Relaxed structures: MoCoAl2

In MoCoAl2, one Mo atom in 8 was replaced by Fe or Rh. All runs used one cell of 32 atoms, in which the atoms and the lattice relaxed.

Fe substituting for Mo in MoCoAl2 (P4/mmm), 1 in 8, spin-polarized, relaxed in PBE (VASP):
{"group": "I4/mmm", "cell": {"a": 7.93, "c": 13.58}, "sites": [["Al", "16n", 0, 0.2459, 0.1453], ["Al", "16n", 0, 0.2518, 0.3579], ["Co", "4d", 0, 0.5, 0.25], ["Co", "4e", 0, 0, 0.2579], ["Co", "8f", 0.25, 0.25, 0.25], ["Fe", "2a", 0, 0, 0], ["Mo", "2b", 0, 0, 0.5], ["Mo", "4c", 0, 0.5, 0], ["Mo", "8h", 0.2399, 0.2399, 0]]}

Rh substituting for Mo in MoCoAl2 (P4/mmm), 1 in 8, spin-polarized, relaxed in PBE (VASP):
{"group": "I4/mmm", "cell": {"a": 8.096, "c": 13.073}, "sites": [["Al", "16n", 0, 0.2487, 0.1363], ["Al", "16n", 0, 0.2506, 0.3512], ["Co", "4d", 0, 0.5, 0.25], ["Co", "4e", 0, 0, 0.2437], ["Co", "8f", 0.25, 0.25, 0.25], ["Mo", "2b", 0, 0, 0.5], ["Mo", "4c", 0, 0.5, 0], ["Mo", "8h", 0.2346, 0.2346, 0.5], ["Rh", "2a", 0, 0, 0]]}
